Relaxed structures: V2O5

In V2O5, one V atom in 8 was replaced by Li or Sc. All runs used one cell of 28 atoms, in which the atoms and the lattice relaxed.

Li substituting for V in V2O5 (Pmmn), 1 in 8, spin-polarized, relaxed in r2SCAN:
28
Lattice="-3.4846 -0.0713 -4.5713 3.4846 -0.0713 -4.5713 0 -11.6768 -0.181" pbc="T T T"
O 0.233 -10.027 -6.897
O 1.742 -4.025 -6.744
O -0.16 -1.822 -6.503
Li -1.742 -7.679 -5.442
V 0.027 -9.93 -5.341
O -1.742 -9.883 -5.059
O 0.09 -8.064 -4.977
V 0.03 -1.715 -4.939
O 1.742 -5.947 -4.8
O 1.742 -9.737 -4.574
O 0.157 -0.075 -4.601
O 3.327 -0.075 -4.601
O -3.341 -3.93 -4.465
O -0.144 -3.93 -4.465
O 1.742 -2.335 -4.54
V 1.742 -7.777 -4.331
V 1.742 -4.348 -4.177
O -1.742 -1.964 -4.179
O -1.742 -6.223 -3.747
V -1.742 -3.728 -3.742
O -1.742 -6.943 -2.78
O 1.742 -7.617 -2.74
O 1.742 -4.532 -2.617
O -0.233 -9.956 -2.326
O 0.16 -1.751 -1.932
V -0.027 -9.859 -0.77
O -0.09 -7.992 -0.406
V -0.03 -1.644 -0.368

Li substituting for V in V2O5 (Pmmn), 1 in 8, spin-polarized, relaxed in PBEsol:
28
Lattice="-3.4855 -0.0749 -4.616 3.4855 -0.0749 -4.616 0 -11.6226 -0.1929" pbc="T T T"
O 0.226 -9.985 -6.956
O 1.743 -4.004 -6.828
O -0.159 -1.831 -6.551
Li -1.743 -7.646 -5.534
V 0.026 -9.888 -5.395
O -1.743 -9.851 -5.113
O 0.086 -8.026 -5.028
V 0.027 -1.726 -4.984
O 1.743 -5.927 -4.864
O 1.743 -9.703 -4.631
O 1.743 -2.334 -4.584
O 0.155 -0.081 -4.649
O 3.33 -0.081 -4.649
O -3.347 -3.914 -4.506
O -0.138 -3.914 -4.506
V 1.743 -7.754 -4.387
V 1.743 -4.332 -4.228
O -1.743 -1.956 -4.226
O -1.743 -6.164 -3.795
V -1.743 -3.717 -3.786
O 1.743 -7.583 -2.793
O -1.743 -6.855 -2.801
O 1.743 -4.537 -2.666
O -0.226 -9.91 -2.34
O 0.159 -1.756 -1.935
V -0.026 -9.814 -0.779
O -0.086 -7.952 -0.412
V -0.027 -1.651 -0.368

Li substituting for V in V2O5 (Pmmn), 1 in 8, spin-polarized, relaxed in r2SCAN+D3(BJ)-ATM:
28
Lattice="-3.4843 -0.0664 -4.4921 3.4843 -0.0664 -4.4921 0 -11.659 -0.1657" pbc="T T T"
O 0.246 -10.002 -6.799
O 1.742 -4.019 -6.604
O -0.155 -1.815 -6.422
Li -1.742 -7.682 -5.29
V 0.029 -9.909 -5.244
O -1.742 -9.864 -4.979
O 0.089 -8.047 -4.874
V 0.031 -1.707 -4.856
O 1.742 -5.936 -4.71
O 1.742 -9.717 -4.475
O 1.742 -2.322 -4.455
O 0.157 -0.068 -4.52
O 3.327 -0.068 -4.52
O -3.344 -3.922 -4.394
O -0.14 -3.922 -4.394
V 1.742 -7.759 -4.235
V 1.742 -4.335 -4.096
O -1.742 -1.959 -4.11
O -1.742 -6.203 -3.675
V -1.742 -3.725 -3.68
O -1.742 -6.935 -2.716
O 1.742 -7.588 -2.648
O 1.742 -4.511 -2.534
O -0.246 -9.935 -2.307
O 0.155 -1.748 -1.93
V -0.029 -9.842 -0.752
O -0.089 -7.981 -0.382
V -0.031 -1.641 -0.364

Li substituting for V in V2O5 (Pmmn), 1 in 8, spin-polarized, relaxed in HSE06:
28
Lattice="-3.4667 -0.0734 -4.8456 3.4667 -0.0734 -4.8456 0 -11.6104 -0.1982" pbc="T T T"
O 1.733 -3.985 -7.286
O 0.211 -10.004 -7.173
O -0.171 -1.786 -6.752
Li -1.733 -7.632 -5.978
V 0.024 -9.877 -5.64
O -1.733 -9.812 -5.341
O 0.101 -8.005 -5.329
V 0.025 -1.702 -5.211
O 1.733 -5.88 -5.082
O 1.733 -9.673 -4.873
O 0.153 -0.076 -4.852
O 3.313 -0.076 -4.852
O 1.733 -2.336 -4.826
O -3.321 -3.9 -4.711
O -0.146 -3.9 -4.711
V 1.733 -7.732 -4.648
V 1.733 -4.323 -4.411
O -1.733 -1.944 -4.429
O -1.733 -6.26 -3.965
V -1.733 -3.698 -3.986
O 1.733 -7.604 -3.066
O -1.733 -6.949 -2.998
O 1.733 -4.532 -2.873
O -0.211 -9.931 -2.328
O 0.171 -1.713 -1.906
V -0.024 -9.804 -0.795
O -0.101 -7.932 -0.483
V -0.025 -1.629 -0.365

Sc substituting for V in V2O5 (Pmmn), 1 in 8, spin-polarized, relaxed in r2SCAN:
28
Lattice="-3.5027 -0.0673 -4.3336 3.5027 -0.0673 -4.3336 0 -12.0809 -0.1826" pbc="T T T"
O -0.004 -3.934 -8.624
O 0.163 -10.464 -6.508
O 1.751 -4.235 -6.515
O 0.036 -1.877 -6.375
V 0.05 -10.515 -4.935
V -0.009 -1.865 -4.801
Sc -1.751 -7.906 -4.707
O -1.751 -9.989 -4.611
O 0.262 -8.376 -4.606
O 3.241 -8.376 -4.606
O 1.751 -10.44 -4.35
O 1.751 -5.966 -4.412
O -1.751 -2.318 -4.356
O -3.345 -0.168 -4.381
O -0.158 -0.168 -4.381
O 0.004 -3.867 -4.29
O 1.751 -2.246 -4.272
V 1.751 -7.646 -4.061
O -1.751 -5.954 -4.117
V 1.751 -4.226 -3.852
V -1.751 -4.245 -3.757
O -1.751 -7.503 -2.555
O 1.751 -7.691 -2.411
O 1.751 -4.373 -2.284
O -0.163 -10.397 -2.174
O -0.036 -1.81 -2.042
V -0.05 -10.448 -0.601
V 0.009 -1.798 -0.467

Sc substituting for V in V2O5 (Pmmn), 1 in 8, spin-polarized, relaxed in PBEsol (doubtful: it relaxed to a cell whose proportions differ from the given one's by over 8%):
28
Lattice="-3.5476 -0.0638 -4.0022 3.5476 -0.0638 -4.0022 0 -12.1866 -0.1574" pbc="T T T"
O -0.005 -3.935 -7.954
O -0.008 -10.526 -6.144
O 1.774 -7.817 -6.026
O -1.774 -4.484 -6.005
O 0.099 -1.892 -5.983
O 1.774 -4.204 -5.928
V 0.016 -10.596 -4.545
V -0.005 -1.869 -4.397
O 1.774 -10.538 -4.192
O -1.774 -10.085 -4.17
O 0.223 -8.483 -4.227
O 3.325 -8.483 -4.227
Sc -1.774 -7.974 -4.146
O 1.774 -5.988 -4.115
O -1.774 -2.323 -4.098
O -3.391 -0.146 -4.059
O -0.157 -0.146 -4.059
O 0.005 -3.871 -3.951
V 1.774 -7.694 -3.877
O 1.774 -2.259 -3.898
O -1.774 -5.992 -3.732
V 1.774 -4.24 -3.584
V -1.774 -4.283 -3.515
O 1.774 -7.754 -2.217
O 0.008 -10.462 -2.141
O -0.099 -1.829 -1.981
V -0.016 -10.533 -0.543
V 0.005 -1.805 -0.395

Sc substituting for V in V2O5 (Pmmn), 1 in 8, spin-polarized, relaxed in r2SCAN+D3(BJ)-ATM:
28
Lattice="-3.5035 -0.0709 -4.2597 3.5035 -0.0709 -4.2597 0 -12.0737 -0.1898" pbc="T T T"
O -0.004 -3.939 -8.473
O 0.159 -10.46 -6.442
O 1.752 -4.22 -6.378
O 0.051 -1.881 -6.291
V 0.049 -10.511 -4.867
V -0.007 -1.865 -4.716
O -1.752 -9.988 -4.551
Sc -1.752 -7.91 -4.608
O 0.258 -8.381 -4.543
O 3.246 -8.381 -4.543
O 1.752 -5.957 -4.359
O 1.752 -10.442 -4.294
O -1.752 -2.322 -4.296
O -3.34 -0.168 -4.308
O -0.164 -0.168 -4.308
O 0.004 -3.868 -4.213
O 1.752 -2.246 -4.184
V 1.752 -7.639 -4.026
O -1.752 -5.962 -4.018
V 1.752 -4.226 -3.781
V -1.752 -4.245 -3.693
O -1.752 -7.521 -2.456
O 1.752 -7.678 -2.378
O -0.159 -10.39 -2.182
O 1.752 -4.387 -2.214
O -0.051 -1.811 -2.031
V -0.049 -10.44 -0.607
V 0.007 -1.794 -0.456

Sc substituting for V in V2O5 (Pmmn), 1 in 8, spin-polarized, relaxed in HSE06:
28
Lattice="-3.4818 -0.0492 -4.6101 3.4818 -0.0492 -4.6101 0 -11.9616 -0.1457" pbc="T T T"
O -0.024 -3.862 -9.187
O 0.194 -10.376 -6.698
O 0.05 -1.803 -6.632
V 0.059 -10.399 -5.152
Sc -1.741 -7.789 -5.141
V -0.006 -1.829 -5.083
O -1.741 -9.855 -4.855
O 0.269 -8.253 -4.856
O 3.213 -8.253 -4.856
O 1.741 -5.919 -4.592
O 0.024 -3.813 -4.577
O -1.741 -2.289 -4.637
O -3.328 -0.154 -4.606
O -0.154 -0.154 -4.606
O 1.741 -10.304 -4.528
O -1.741 -5.861 -4.542
O 1.741 -2.194 -4.525
V 1.741 -7.578 -4.229
V -1.741 -4.204 -4.063
V 1.741 -4.152 -4.077
O -1.741 -7.354 -2.951
O 1.741 -7.672 -2.584
O -1.741 -4.205 -2.508
O 1.741 -4.249 -2.532
O -0.194 -10.327 -2.088
O -0.05 -1.754 -2.022
V -0.059 -10.35 -0.542
V 0.006 -1.78 -0.473
